Relaxed structures: InAl4N2P3

Films of InAl4N2P3 with (11-20) faces were cut to different thicknesses. Each has the bulk's composition, and bare surfaces. Indices refer to the conventional cell of the ordered crystal (R3m). The in-plane lattice was held at the bulk's, and all atoms relaxed.

InAl4N2P3 (R3m), relaxed in r2SCAN+rVV10 (our DFT code):
{"group": "R3m", "cell": {"a": 3.641, "c": 44.803}, "sites": [["Al", "3a", 0, 0, 0.204], ["Al", "3a", 0, 0, 0.5908], ["Al", "3a", 0, 0, 0.7979], ["Al", "3a", 0, 0, 0.9974], ["In", "3a", 0, 0, 0.4073], ["N", "3a", 0, 0, 0.5487], ["N", "3a", 0, 0, 0.7562], ["P", "3a", 0, 0, 0.1519], ["P", "3a", 0, 0, 0.3509], ["P", "3a", 0, 0, 0.945]]}

InAl4N2P3 (R3m), relaxed in LDA (CP2K):
{"group": "R3m", "cell": {"a": 3.614, "c": 44.504}, "sites": [["Al", "3a", 0, 0, 0.2041], ["Al", "3a", 0, 0, 0.5908], ["Al", "3a", 0, 0, 0.7979], ["Al", "3a", 0, 0, 0.9973], ["In", "3a", 0, 0, 0.4072], ["N", "3a", 0, 0, 0.5487], ["N", "3a", 0, 0, 0.7561], ["P", "3a", 0, 0, 0.1519], ["P", "3a", 0, 0, 0.3509], ["P", "3a", 0, 0, 0.945]]}

The (11-20) surface of InAl4N2P3 (R3m), 3.6 Å film, relaxed in HSE06 (our DFT code):
20
Lattice="15.0914 -0.004 0 -0.8775 6.2477 0 0 0 14.8198" pbc="T T F"
P 14.32 0.688 6.013
P 7.778 2.211 6.212
P 1.435 4.326 6.276
N 10.363 4.519 6.937
In 12.115 0.116 6.966
Al 5.739 1.879 7.217
Al 8.648 4.109 7.175
N 5.088 0.184 7.344
Al 2.456 6.126 7.316
Al 0.012 2.375 7.434
Al -0.426 5.499 7.386
Al 2.895 3.002 7.504
N 4.65 3.308 7.476
Al 9.087 0.985 7.645
Al 5.3 5.003 7.602
N 10.802 1.395 7.883
In 11.676 3.239 7.853
P 1.873 1.202 8.544
P 7.339 5.335 8.607
P 13.882 3.812 8.807

The (11-20) surface of InAl4N2P3 (R3m), 3.6 Å film, relaxed in PBEsol (our DFT code):
20
Lattice="15.1092 0.0004 0 -0.8767 6.2422 0 0 0 14.8198" pbc="T T F"
P 14.329 0.712 5.999
P 7.794 2.207 6.193
P 1.421 4.307 6.27
N 10.382 4.521 6.9
In 12.14 0.129 6.982
Al 5.76 1.866 7.221
Al 8.66 4.107 7.176
N 5.097 0.17 7.339
Al 2.455 6.105 7.325
Al 0.006 2.408 7.422
Al -0.433 5.529 7.398
Al 2.893 2.984 7.495
N 4.658 3.291 7.481
Al 9.098 0.986 7.644
Al 5.322 4.987 7.599
In 11.702 3.25 7.837
N 10.82 1.399 7.92
P 1.859 1.186 8.55
P 7.355 5.328 8.627
P 13.891 3.833 8.821

The (11-20) surface of InAl4N2P3 (R3m), 3.6 Å film, relaxed in r2SCAN (our DFT code):
20
Lattice="15.1024 -0.0065 0 -0.8792 6.2596 0 0 0 14.8198" pbc="T T F"
P 14.328 0.7 6.018
P 7.783 2.208 6.217
P 1.436 4.334 6.284
N 10.366 4.523 6.918
In 12.126 0.115 6.974
Al 5.745 1.874 7.217
Al 8.65 4.111 7.172
N 5.095 0.176 7.346
Al 2.458 6.133 7.323
Al 0.014 2.398 7.431
Al -0.426 5.528 7.389
Al 2.898 3.003 7.497
N 4.656 3.306 7.473
Al 9.09 0.981 7.648
Al 5.305 5.003 7.603
In 11.686 3.245 7.846
N 10.805 1.393 7.902
P 1.875 1.204 8.536
P 7.343 5.338 8.602
P 13.888 3.83 8.801

The (11-20) surface of InAl4N2P3 (R3m), 3.6 Å film, relaxed in r2SCAN+rVV10 (our DFT code):
20
Lattice="15.0815 -0.0046 0 -0.8772 6.2453 0 0 0 14.8198" pbc="T T F"
P 14.305 0.715 6.012
P 7.777 2.194 6.212
P 1.428 4.319 6.28
N 10.355 4.517 6.904
In 12.111 0.123 6.974
Al 5.741 1.863 7.216
Al 8.641 4.1 7.164
N 5.088 0.169 7.348
Al 2.454 6.112 7.329
Al 0.01 2.409 7.429
Al -0.429 5.532 7.39
Al 2.892 2.989 7.491
N 4.65 3.291 7.472
Al 5.302 4.986 7.604
Al 9.08 0.977 7.656
In 11.672 3.246 7.846
N 10.793 1.394 7.916
P 1.867 1.197 8.54
P 7.339 5.317 8.608
P 13.867 3.838 8.807

The (11-20) surface of InAl4N2P3 (R3m), 3.6 Å film, relaxed in LDA (CP2K):
20
Lattice="14.9805 -0.0029 0 -0.8706 6.1987 0 0 0 14.8198" pbc="T T F"
P 14.22 0.704 6.005
P 7.727 2.18 6.218
P 1.408 4.28 6.286
N 10.29 4.483 6.891
In 12.038 0.132 6.967
Al 5.705 1.851 7.225
Al 8.583 4.076 7.163
N 5.05 0.168 7.343
Al 2.43 6.065 7.324
Al 0.006 2.39 7.421
Al -0.429 5.49 7.399
Al 2.865 2.965 7.496
N 4.615 3.268 7.476
Al 5.27 4.951 7.595
Al 9.018 0.977 7.657
N 10.726 1.384 7.929
In 11.603 3.232 7.853
P 1.843 1.181 8.534
P 7.291 5.28 8.602
P 13.785 3.804 8.815

The (11-20) surface of InAl4N2P3 (R3m), 5.5 Å film, relaxed in HSE06 (our DFT code):
30
Lattice="15.0914 -0.004 0 -0.8775 6.2477 0 0 0 16.6396" pbc="T T F"
P 14.189 0.891 6.136
P 7.909 2.079 6.189
P 2.138 3.457 6.173
N 10.312 4.712 6.634
In 11.787 0.439 6.73
Al -0.09 2.988 6.683
Al 8.597 4.206 6.707
Al 2.634 5.621 6.755
N 4.331 6.179 6.879
Al 5.736 1.691 6.967
Al 14.932 0.203 8.32
P 2.177 0.509 8.32
Al 8.872 1.381 8.32
N 10.758 1.571 8.32
Al 3.014 2.716 8.32
N 4.912 2.839 8.32
In 11.238 3.691 8.32
P 13.763 4.12 8.32
Al 5.074 5.171 8.32
P 7.376 5.366 8.32
Al 5.736 1.691 9.673
N 4.331 6.179 9.76
In 11.787 0.439 9.91
Al 8.597 4.206 9.933
Al 2.634 5.621 9.884
Al -0.09 2.988 9.957
N 10.312 4.712 10.005
P 14.189 0.891 10.504
P 7.909 2.079 10.45
P 2.138 3.457 10.467

The (11-20) surface of InAl4N2P3 (R3m), 5.5 Å film, relaxed in PBEsol (our DFT code):
30
Lattice="15.1092 0.0004 0 -0.8767 6.2422 0 0 0 16.6396" pbc="T T F"
P 14.208 0.885 6.122
P 7.925 2.069 6.177
P 2.149 3.443 6.163
N 10.34 4.7 6.614
In 11.808 0.441 6.737
Al -0.081 2.977 6.697
Al 8.609 4.203 6.716
Al 2.627 5.618 6.761
N 4.339 6.172 6.875
Al 5.748 1.696 6.968
Al 14.928 0.227 8.32
P 2.162 0.525 8.32
Al 8.869 1.397 8.32
N 10.765 1.58 8.32
Al 3.009 2.734 8.32
N 4.92 2.875 8.32
In 11.258 3.696 8.32
P 13.779 4.13 8.32
Al 5.072 5.134 8.32
P 7.378 5.372 8.32
Al 5.748 1.696 9.671
N 4.339 6.172 9.765
In 11.808 0.441 9.902
Al -0.081 2.977 9.943
Al 8.609 4.203 9.924
Al 2.627 5.618 9.879
N 10.34 4.7 10.026
P 14.208 0.885 10.517
P 7.925 2.069 10.462
P 2.149 3.443 10.476

The (11-20) surface of InAl4N2P3 (R3m), 5.5 Å film, relaxed in r2SCAN (our DFT code):
30
Lattice="15.1024 -0.0065 0 -0.8792 6.2596 0 0 0 16.6396" pbc="T T F"
P 14.203 0.891 6.136
P 7.91 2.085 6.19
P 2.136 3.466 6.175
N 10.321 4.714 6.626
In 11.794 0.439 6.725
Al -0.092 2.994 6.675
Al 8.602 4.213 6.701
Al 2.636 5.632 6.75
N 4.336 6.191 6.879
Al 5.737 1.695 6.962
Al 14.947 0.198 8.32
P 2.182 0.507 8.32
Al 8.869 1.38 8.32
N 10.755 1.574 8.32
Al 3.013 2.718 8.32
N 4.913 2.839 8.32
In 11.253 3.696 8.32
P 13.78 4.125 8.32
Al 5.081 5.182 8.32
P 7.383 5.372 8.32
Al 5.737 1.695 9.678
N 4.336 6.191 9.761
In 11.794 0.439 9.914
Al 8.602 4.213 9.938
Al 2.636 5.632 9.89
Al -0.092 2.994 9.965
N 10.321 4.714 10.014
P 14.203 0.891 10.504
P 7.91 2.085 10.45
P 2.136 3.466 10.465

The (11-20) surface of InAl4N2P3 (R3m), 5.5 Å film, relaxed in r2SCAN+rVV10 (our DFT code):
30
Lattice="15.0815 -0.0046 0 -0.8772 6.2453 0 0 0 16.6396" pbc="T T F"
P 14.182 0.887 6.133
P 7.903 2.077 6.188
P 2.137 3.453 6.173
N 10.312 4.705 6.626
In 11.776 0.445 6.728
Al -0.092 2.988 6.671
Al 8.592 4.205 6.699
Al 2.631 5.62 6.747
N 4.331 6.176 6.882
Al 5.73 1.693 6.961
Al 14.92 0.203 8.32
P 2.175 0.505 8.32
Al 8.856 1.38 8.32
N 10.74 1.575 8.32
Al 3.006 2.714 8.32
N 4.907 2.843 8.32
In 11.241 3.693 8.32
P 13.762 4.117 8.32
Al 5.073 5.158 8.32
P 7.374 5.359 8.32
Al 5.73 1.693 9.679
N 4.331 6.176 9.758
In 11.776 0.445 9.912
Al 8.592 4.205 9.94
Al 2.631 5.62 9.892
Al -0.092 2.988 9.968
N 10.312 4.705 10.014
P 14.182 0.887 10.506
P 7.903 2.077 10.452
P 2.137 3.453 10.467

The (11-20) surface of InAl4N2P3 (R3m), 5.5 Å film, relaxed in LDA (CP2K):
30
Lattice="14.9805 -0.0029 0 -0.8706 6.1987 0 0 0 16.6396" pbc="T T F"
P 14.096 0.878 6.141
P 7.856 2.05 6.2
P 2.128 3.415 6.186
N 10.246 4.665 6.626
In 11.705 0.443 6.74
Al -0.093 2.968 6.695
Al 8.533 4.17 6.72
Al 2.609 5.572 6.766
N 4.302 6.126 6.889
Al 5.694 1.682 6.976
Al 14.808 0.231 8.32
P 2.156 0.511 8.32
Al 8.788 1.381 8.32
N 10.665 1.568 8.32
Al 2.98 2.709 8.32
N 4.873 2.849 8.32
In 11.168 3.669 8.32
P 13.667 4.109 8.32
Al 5.034 5.095 8.32
P 7.322 5.326 8.32
Al 5.694 1.682 9.664
N 4.302 6.126 9.75
In 11.705 0.443 9.899
Al -0.093 2.968 9.945
Al 8.533 4.17 9.92
Al 2.609 5.572 9.874
N 10.246 4.665 10.013
P 7.856 2.05 10.439
P 14.096 0.878 10.499
P 2.128 3.415 10.454

The (11-20) surface of InAl4N2P3 (R3m), 7.3 Å film, relaxed in HSE06 (our DFT code):
40
Lattice="15.0914 -0.004 0 -0.8775 6.2477 0 0 0 18.4594" pbc="T T F"
P 14.254 0.902 6.046
P 7.883 2.058 6.131
P 2.111 3.523 6.081
Al -0.076 2.987 6.724
N 10.267 4.717 6.708
In 11.913 0.393 6.81
Al 8.567 4.155 6.775
Al 2.677 5.607 6.876
N 4.361 6.173 7.141
Al 5.825 1.672 7.188
Al 15.051 0.144 8.141
Al 8.948 1.28 8.122
Al 2.992 2.71 8.142
N 10.81 1.506 8.284
N 4.875 2.876 8.331
In 11.188 3.645 8.283
P 13.701 4.106 8.289
P 2.268 0.506 8.383
Al 5.091 5.048 8.416
P 7.417 5.302 8.409
Al 5.53 1.924 10.044
P 7.856 2.178 10.05
P 1.829 3.63 10.077
N 4.436 6 10.128
In 11.627 0.521 10.177
P 14.14 0.983 10.17
N 10.371 4.63 10.175
Al 14.612 3.268 10.318
Al 8.51 4.404 10.337
Al 2.554 5.833 10.317
N 4.799 3.049 11.319
Al 5.386 4.796 11.272
Al 3.116 2.483 11.583
In 11.474 3.516 11.65
Al 9.006 1.032 11.684
Al -0.515 6.111 11.736
N 10.706 1.593 11.751
P 7.444 5.182 12.328
P 2.55 0.399 12.379
P 13.816 4.026 12.413

The (11-20) surface of InAl4N2P3 (R3m), 7.3 Å film, relaxed in PBEsol (our DFT code):
40
Lattice="15.1092 0.0004 0 -0.8767 6.2422 0 0 0 18.4594" pbc="T T F"
P 14.283 0.9 6.033
P 7.901 2.048 6.113
P 2.113 3.52 6.065
Al -0.067 2.979 6.746
N 10.287 4.709 6.697
In 11.95 0.39 6.825
Al 8.574 4.147 6.792
Al 2.669 5.605 6.891
N 4.368 6.169 7.144
Al 5.847 1.677 7.198
Al 15.06 0.158 8.141
Al 8.956 1.282 8.111
Al 2.992 2.72 8.13
N 10.824 1.506 8.284
N 4.88 2.893 8.326
In 11.202 3.646 8.288
P 13.708 4.113 8.292
P 2.26 0.519 8.4
Al 5.091 5.022 8.416
P 7.42 5.3 8.425
Al 5.529 1.901 10.043
P 7.858 2.178 10.035
P 1.821 3.64 10.06
N 4.442 6.014 10.133
In 11.641 0.525 10.171
P 14.147 0.992 10.167
N 10.385 4.627 10.175
Al 14.621 3.279 10.319
Al 8.517 4.403 10.349
Al 2.553 5.841 10.329
N 4.806 3.048 11.315
Al 5.409 4.798 11.262
Al 3.108 2.484 11.569
In 11.511 3.512 11.635
Al 9.013 1.026 11.667
Al -0.506 6.1 11.713
N 10.726 1.588 11.763
P 7.462 5.169 12.347
P 2.552 0.399 12.395
P 13.845 4.021 12.426

The (11-20) surface of InAl4N2P3 (R3m), 7.3 Å film, relaxed in r2SCAN (our DFT code):
40
Lattice="15.1024 -0.0065 0 -0.8792 6.2596 0 0 0 18.4594" pbc="T T F"
P 14.268 0.901 6.047
P 7.885 2.063 6.136
P 2.111 3.533 6.085
Al -0.08 2.994 6.708
N 10.278 4.718 6.694
In 11.921 0.393 6.805
Al 8.573 4.162 6.766
Al 2.68 5.621 6.867
N 4.365 6.185 7.138
Al 5.821 1.677 7.18
Al 15.064 0.14 8.142
Al 8.948 1.28 8.125
Al 2.99 2.713 8.145
N 10.81 1.506 8.287
N 4.876 2.879 8.331
In 11.204 3.65 8.28
P 13.718 4.111 8.283
P 2.27 0.506 8.374
Al 5.099 5.058 8.411
P 7.423 5.308 8.401
Al 5.538 1.928 10.048
P 7.863 2.179 10.059
P 1.831 3.636 10.085
N 4.436 6.009 10.128
In 11.643 0.521 10.179
P 14.158 0.981 10.177
N 10.37 4.636 10.172
Al 14.624 3.27 10.317
Al 8.508 4.409 10.334
Al 2.55 5.843 10.314
N 4.804 3.055 11.321
Al 5.381 4.807 11.28
Al 3.119 2.491 11.593
Al 9.012 1.033 11.693
In 11.481 3.523 11.654
N 10.717 1.588 11.765
Al -0.519 6.124 11.751
P 7.445 5.193 12.323
P 2.551 0.403 12.374
P 13.829 4.031 12.413

The (11-20) surface of InAl4N2P3 (R3m), 7.3 Å film, relaxed in r2SCAN+rVV10 (our DFT code):
40
Lattice="15.0815 -0.0046 0 -0.8772 6.2453 0 0 0 18.4594" pbc="T T F"
P 14.249 0.898 6.044
P 7.878 2.054 6.134
P 2.11 3.522 6.082
Al -0.081 2.989 6.708
N 10.267 4.709 6.694
In 11.906 0.396 6.809
Al 8.562 4.155 6.764
Al 2.675 5.61 6.865
N 4.36 6.171 7.141
Al 5.815 1.677 7.18
Al 15.04 0.144 8.142
Al 8.936 1.277 8.126
Al 2.985 2.709 8.145
N 10.796 1.505 8.29
N 4.87 2.878 8.332
In 11.187 3.646 8.284
P 13.696 4.104 8.284
P 2.265 0.505 8.377
Al 5.092 5.039 8.411
P 7.414 5.295 8.402
Al 5.53 1.916 10.049
P 7.852 2.172 10.057
P 1.827 3.627 10.082
N 4.431 6.001 10.127
In 11.625 0.523 10.175
P 14.135 0.981 10.175
N 10.358 4.628 10.169
Al 14.602 3.267 10.317
Al 8.497 4.4 10.334
Al 2.546 5.832 10.314
N 4.799 3.048 11.319
Al 5.376 4.799 11.279
Al 3.114 2.487 11.595
In 11.468 3.519 11.65
Al 9 1.032 11.696
N 10.706 1.586 11.765
Al -0.52 6.112 11.752
P 7.439 5.177 12.326
P 2.549 0.399 12.377
P 13.811 4.021 12.415

The (11-20) surface of InAl4N2P3 (R3m), 7.3 Å film, relaxed in LDA (CP2K):
40
Lattice="14.9805 -0.0029 0 -0.8706 6.1987 0 0 0 18.4594" pbc="T T F"
P 14.166 0.889 6.057
P 7.83 2.027 6.149
P 2.099 3.485 6.098
Al -0.078 2.967 6.74
N 10.197 4.672 6.706
In 11.84 0.394 6.83
Al 8.5 4.117 6.791
Al 2.651 5.562 6.89
Al 5.785 1.666 7.206
N 4.33 6.124 7.157
Al 14.934 0.16 8.149
Al 8.873 1.272 8.129
Al 2.961 2.696 8.149
N 10.724 1.495 8.296
N 4.835 2.868 8.339
In 11.115 3.621 8.293
P 13.602 4.088 8.296
P 2.247 0.505 8.391
Al 5.053 4.989 8.418
P 7.361 5.258 8.416
Al 5.488 1.889 10.042
P 7.797 2.159 10.043
P 1.812 3.605 10.069
N 4.399 5.967 10.121
In 11.55 0.522 10.166
P 14.038 0.988 10.163
N 10.289 4.594 10.163
Al 14.499 3.259 10.31
Al 8.437 4.372 10.33
Al 2.526 5.795 10.311
N 4.765 3.025 11.303
Al 5.349 4.766 11.253
Al 3.086 2.463 11.569
In 11.405 3.494 11.63
Al 8.935 1.017 11.668
Al -0.514 6.066 11.719
N 10.632 1.573 11.754
P 7.395 5.127 12.31
P 2.535 0.386 12.362
P 13.731 3.988 12.403
